Relaxed structures: GeSe2

Biaxial strain was applied to GeSe2 in the (001) plane. Positive strain is tensile. The atoms and the rest of the lattice relaxed, so that the only stress is the imposed one.

GeSe2 (Fdd2), +0.75% biaxial strain in the (001) plane, relaxed in PBE (GPAW):
{"group": "Fdd2", "cell": {"a": 11.846, "b": 24.327, "c": 8.463}, "sites": [["Ge", "8a", 0, 0, 0.9849], ["Ge", "16b", 0.1157, 0.3875, 0.248], ["Se", "16b", 0.0432, 0.0726, 0.169], ["Se", "16b", 0.0828, 0.2275, 0.0877], ["Se", "16b", 0.0835, 0.128, 0.7249]]}

GeSe2 (Fdd2), +1.5% biaxial strain in the (001) plane, relaxed in PBE (GPAW):
{"group": "Fdd2", "cell": {"a": 11.934, "b": 24.508, "c": 8.346}, "sites": [["Ge", "8a", 0, 0, 0.9857], ["Ge", "16b", 0.1155, 0.387, 0.2475], ["Se", "16b", 0.0458, 0.072, 0.1718], ["Se", "16b", 0.0823, 0.1273, 0.7214], ["Se", "16b", 0.0837, 0.2264, 0.0885]]}

GeSe2 (Fdd2), +2.25% biaxial strain in the (001) plane, relaxed in PBE (GPAW):
{"group": "Fdd2", "cell": {"a": 12.022, "b": 24.69, "c": 8.227}, "sites": [["Ge", "8a", 0, 0, 0.9867], ["Ge", "16b", 0.1148, 0.3863, 0.2468], ["Se", "16b", 0.0495, 0.0713, 0.1748], ["Se", "16b", 0.0818, 0.1265, 0.7175], ["Se", "16b", 0.0847, 0.2251, 0.0896]]}

GeSe2 (Fdd2), +2.25% biaxial strain in the (001) plane, other dimensions held, relaxed in PBE (GPAW):
{"group": "Fdd2", "cell": {"a": 12.022, "b": 24.69, "c": 8.562}, "sites": [["Ge", "8a", 0, 0, 0.9828], ["Ge", "16b", 0.1121, 0.3861, 0.2488], ["Se", "16b", 0.048, 0.071, 0.1651], ["Se", "16b", 0.0858, 0.1272, 0.7286], ["Se", "16b", 0.0863, 0.2248, 0.0882]]}
